SrAu2AlSn (Imm2)

This crystal was built from SrAg2GaSn (Imm2) by replacing Ag by Au, then replacing Ga by Al.

Method
We optimised the atoms and lattice with plane-wave r2SCAN, keeping the symmetry. For comparison we relaxed it with PBEsol and the machine-learned potential PET-OMat-S.

Computing times, on virtual CPUs of a shared AMD EPYC server
Method | k-points | One run
r2SCAN | 10×10×10 | 2.5 min on 1 CPU
PBEsol | 10×10×10 | 72 s on 1 CPU
r2SCAN+rVV10 | 10×10×10 | 70 s on 1 CPU
HSE06 | 8×8×8 | 70 s on 6 CPUs
PET-OMat-S | n/a | under 1 s on 1 CPU
One run is the wall time to compute the 5-atom cell from scratch, at fixed geometry with those k-points, plus any analysis of its bands, orbitals and charges, which differs between methods.

The density of states is a broadened average over interpolated bands, and can be 20% or more from the value at the Fermi level itself.

Structure
The crystal is orthorhombic (Imm2). Its primitive cell in extended XYZ format, in Å:
5
Lattice="-4.4935 0 0 0 4.5459 0 2.2467 -2.273 -5.7346" pbc="T T T"
Al 0 0 -4.416
Sr 0 0 -0.049
Au -2.247 2.273 -1.153
Au 0 2.273 -3.233
Sn -2.247 0 -2.791

Properties
Property | Method and value
Formation energy (eV/atom) | r2SCAN gives −0.596, PBEsol gives −0.565, PET-OMat-S gives −0.575
Volume per atom (Å³) | r2SCAN gives 23.43, PBEsol gives 22.66, PET-OMat-S gives 23.83
Bulk modulus (GPa) | PBEsol gives 70, PET-OMat-S gives 59
Density of states at E_F (states/eV per atom) | r2SCAN gives 0.45, PBEsol gives 0.48
Shear modulus (GPa) | PBEsol gives 21, PET-OMat-S gives 20
Debye temperature from elasticity (K) | PBEsol gives 180, PET-OMat-S gives 175
Highest phonon at Γ (cm⁻¹) | r2SCAN gives 322, PBEsol gives 334, PET-OMat-S gives 323

It has no band gap in r2SCAN. It has none in HSE06 either.

Stability
At 0 K, r2SCAN finds no imaginary vibration at the zone centre.